Trigonal Co3PtCu from first principles

The starting structure is that of Co (Fm-3m), with 1/5 of the Co replaced by Cu and 1/5 of the Co replaced by Pt in one ordered arrangement.

Method
Structure relaxed by r2SCAN in the program VASP. Relaxed separately: PBEsol (VASP) and the machine-learned potential SevenNet-0.

Computing times, on virtual CPUs of a shared Intel Xeon server
Method | k-points | One run
r2SCAN (VASP) | 16×16×16 | not given
PBEsol (VASP) | 16×16×16 | not given
SevenNet-0 | n/a | under 1 s on 1 CPU
PBEsol+DMFT (w2dynamics) | 14×14×14 | 13 min on 16 CPUs
One run is the wall time to compute the 5-atom cell from scratch, at fixed geometry with those k-points, plus any analysis of its bands, orbitals and charges, which differs between methods. DMFT's k-points and times are for primitive cells, which can have fewer atoms, and one run covers its bands and all the iterations of its loop.

r2SCAN tends to overstate a metal's moments. The density of states is a broadened average over interpolated bands, and can be 20% or more from the value at the Fermi level itself. Bulk Co3PtCu was computed with parallel spins. At its relaxed geometry under PBEsol, one antiparallel start ends about 235 meV per magnetic atom higher, and no other order was tried. The k-mesh alone can make changes of about 3% in the density of states, so its trend here is hardly resolved.

Properties
Property | Method and value
Formation energy (eV/atom) | r2SCAN gives 0.070, PBEsol gives 0.095, SevenNet-0 gives 0.099
Spin moment per atom (μB) | r2SCAN gives 1.15, PBEsol gives 1.06
Volume per atom (Å³) | r2SCAN gives 12.19, PBEsol gives 11.84, SevenNet-0 gives 12.31
Bulk modulus (GPa) | SevenNet-0 gives 201
Density of states at E_F (states/eV per atom) | r2SCAN gives 0.68, PBEsol gives 0.93

It has no band gap in r2SCAN, and the states at the Fermi level are mainly Co d. Dynamical mean-field theory (PBEsol+DMFT in w2dynamics; U = 7.3 eV and J = 0.88 eV on Co d) describes the paramagnet at 600 K. Such results depend on U and J. The paramagnet is a metal whose quasiparticles are damped, so its mass enhancement is rough. It has a mass enhancement of 3.3 and unscreened d moments of up to 1.4 μB.

Stability
At 0 K, SevenNet-0 finds no imaginary vibration in a supercell of 80 atoms. In r2SCAN it is unstable against its elements.

Structure
The crystal is trigonal (R3m). Its primitive cell in extended XYZ format, in Å:
5
Lattice="-1.2981 2.2485 0 1.2981 2.2485 0 -1.2981 -0.7495 -10.4416" pbc="T T T"
Co -1.298 2.248 -0.091
Co 0 1.499 -4.217
Co -1.298 2.248 -6.105
Cu 0 2.998 -2.141
Pt -1.298 0.749 -8.329